Relaxed structures: GeSi3

One point defect at a time was put into strained GeSi3: Si vacancy (next to 3 Ge and 1 Si); Ge vacancy. The perfect cell has 36 atoms. Its lattice was held, and the atoms relaxed.

A neutral Si vacancy (next to 3 Ge and 1 Si) in GeSi3 (P3m1), under -1.5% of biaxial strain in the (0001) plane, 36-atom cell, relaxed in PBE (GPAW):
{"group": "R3m", "cell": {"a": 11.533, "c": 19.433}, "sites": [["Ge", "9b", 0.1932, 0.0966, 0.926], ["Ge", "9b", 0.2219, 0.1109, 0.2566], ["Ge", "9b", 0.2221, 0.4442, 0.2555], ["Si", "3a", 0, 0, 0.0842], ["Si", "3a", 0, 0, 0.3014], ["Si", "3a", 0, 0, 0.4237], ["Si", "3a", 0, 0, 0.6331], ["Si", "3a", 0, 0, 0.7547], ["Si", "9b", 0.2191, 0.1095, 0.1295], ["Si", "9b", 0.2203, 0.1102, 0.7991], ["Si", "9b", 0.222, 0.444, 0.1305], ["Si", "18c", 0, 0.3326, 0.7567], ["Si", "18c", 0.007, 0.3389, 0.6339]]}
